Relaxed structures: Ti3ZnO

One point defect at a time was put into Ti3ZnO: O vacancy; Zn vacancy. The perfect cell has 30 atoms. Its lattice was held, and the atoms relaxed.

Ti3ZnO (Cmcm), relaxed in r2SCAN:
{"group": "Cmcm", "cell": {"a": 3.077, "b": 10.458, "c": 8.32}, "sites": [["O", "4a", 0, 0, 0], ["Ti", "4c", 0, 0.041, 0.25], ["Ti", "8f", 0, 0.371, 0.0385], ["Zn", "4c", 0, 0.2512, 0.75]]}

Ti3ZnO (Cmcm), relaxed in PBEsol:
{"group": "Cmcm", "cell": {"a": 3.061, "b": 10.368, "c": 8.272}, "sites": [["O", "4a", 0, 0, 0], ["Ti", "4c", 0, 0.0398, 0.25], ["Ti", "8f", 0, 0.3717, 0.0382], ["Zn", "4c", 0, 0.2511, 0.75]]}

A neutral O vacancy in Ti3ZnO (Cmcm), 30-atom cell, relaxed in r2SCAN:
{"group": "C2/m", "cell": {"a": 10.458, "b": 9.232, "c": 8.32, "beta": 90.0}, "sites": [["O", "2c", 0, 0, 0.5], ["O", "4g", 0, 0.3364, 0], ["O", "4h", 0, 0.3321, 0.5], ["Ti", "4i", 0.0368, 0, 0.2407], ["Ti", "4i", 0.1279, 0.5, 0.5371], ["Ti", "4i", 0.1308, 0.5, 0.9628], ["Ti", "8j", 0.041, 0.3321, 0.2487], ["Ti", "8j", 0.1291, 0.1659, 0.5355], ["Ti", "8j", 0.131, 0.1731, 0.9618], ["Zn", "4i", 0.2494, 0, 0.7511], ["Zn", "8j", 0.2495, 0.1644, 0.2515]]}

A neutral O vacancy in Ti3ZnO (Cmcm), 30-atom cell, relaxed in PBEsol:
{"group": "C2/m", "cell": {"a": 10.368, "b": 9.182, "c": 8.272, "beta": 90.0}, "sites": [["O", "2c", 0, 0, 0.5], ["O", "4g", 0, 0.3354, 0], ["O", "4h", 0, 0.3322, 0.5], ["Ti", "4i", 0.0361, 0, 0.2417], ["Ti", "4i", 0.1272, 0.5, 0.5367], ["Ti", "4i", 0.1296, 0.5, 0.9634], ["Ti", "8j", 0.0397, 0.3318, 0.2486], ["Ti", "8j", 0.1285, 0.1659, 0.5355], ["Ti", "8j", 0.1307, 0.1722, 0.9621], ["Zn", "4i", 0.2496, 0, 0.7508], ["Zn", "8j", 0.2498, 0.1643, 0.2514]]}

A neutral Zn vacancy in Ti3ZnO (Cmcm), 30-atom cell, relaxed in r2SCAN:
{"group": "Amm2", "cell": {"a": 8.32, "b": 9.232, "c": 10.458}, "sites": [["O", "4c", 0.2464, 0, 0.3324], ["O", "8f", 0.2498, 0.1698, 0.8316], ["Ti", "2a", 0, 0, 0.3777], ["Ti", "2b", 0.5, 0, 0.295], ["Ti", "4c", 0.2125, 0, 0.707], ["Ti", "4c", 0.2909, 0, 0.9591], ["Ti", "4d", 0, 0.1644, 0.8817], ["Ti", "4e", 0.5, 0.1667, 0.7904], ["Ti", "8f", 0.2023, 0.1652, 0.2022], ["Ti", "8f", 0.2879, 0.1687, 0.462], ["Zn", "2b", 0.5, 0, 0.5824], ["Zn", "4d", 0, 0.1581, 0.5826], ["Zn", "4e", 0.5, 0.167, 0.0867]]}

A neutral Zn vacancy in Ti3ZnO (Cmcm), 30-atom cell, relaxed in PBEsol:
{"group": "Amm2", "cell": {"a": 8.272, "b": 9.182, "c": 10.368}, "sites": [["O", "4c", 0.2468, 0, 0.3322], ["O", "8f", 0.2494, 0.1695, 0.8317], ["Ti", "2a", 0, 0, 0.376], ["Ti", "2b", 0.5, 0, 0.2959], ["Ti", "4c", 0.2128, 0, 0.7074], ["Ti", "4c", 0.2908, 0, 0.9588], ["Ti", "4d", 0, 0.165, 0.8801], ["Ti", "4e", 0.5, 0.1672, 0.7923], ["Ti", "8f", 0.202, 0.1653, 0.2029], ["Ti", "8f", 0.2879, 0.1681, 0.4612], ["Zn", "2b", 0.5, 0, 0.5829], ["Zn", "4d", 0, 0.158, 0.5825], ["Zn", "4e", 0.5, 0.1671, 0.0866]]}
